Relaxed structures: Mo3Rh

In Mo3Rh, a fraction x of the Rh atoms was replaced by Pb. Every composition used one cell of 16 atoms with 4 of these sites, and the atoms and the lattice relaxed.

Mo12Rh3Pb (Fm-3), relaxed in PBEsol (GPAW):
{"group": "Fm-3", "cell": {"a": 9.954}, "sites": [["Mo", "48h", 0, 0.1269, 0.2559], ["Pb", "4a", 0, 0, 0], ["Rh", "4b", 0, 0, 0.5], ["Rh", "8c", 0.25, 0.25, 0.25]]}

Mo6RhPb (Pm-3), relaxed in r2SCAN (VASP):
{"group": "Pm-3", "cell": {"a": 5.06}, "sites": [["Mo", "6f", 0, 0.5, 0.2436], ["Pb", "1b", 0.5, 0.5, 0.5], ["Rh", "1a", 0, 0, 0]]}

Mo6RhPb (Pm-3), relaxed in PBEsol (GPAW):
{"group": "Pm-3", "cell": {"a": 5.023}, "sites": [["Mo", "6f", 0, 0.5, 0.2455], ["Pb", "1b", 0.5, 0.5, 0.5], ["Rh", "1a", 0, 0, 0]]}

Mo12RhPb3 (Fm-3), relaxed in PBEsol (GPAW):
{"group": "Fm-3", "cell": {"a": 10.151}, "sites": [["Mo", "48h", 0, 0.1239, 0.2411], ["Pb", "4b", 0, 0, 0.5], ["Pb", "8c", 0.25, 0.25, 0.25], ["Rh", "4a", 0, 0, 0]]}

Mo3Pb (Pm-3n), relaxed in PBEsol (GPAW):
{"group": "Pm-3n", "cell": {"a": 5.117}, "sites": [["Mo", "6c", 0, 0.5, 0.25], ["Pb", "2a", 0, 0, 0]]}
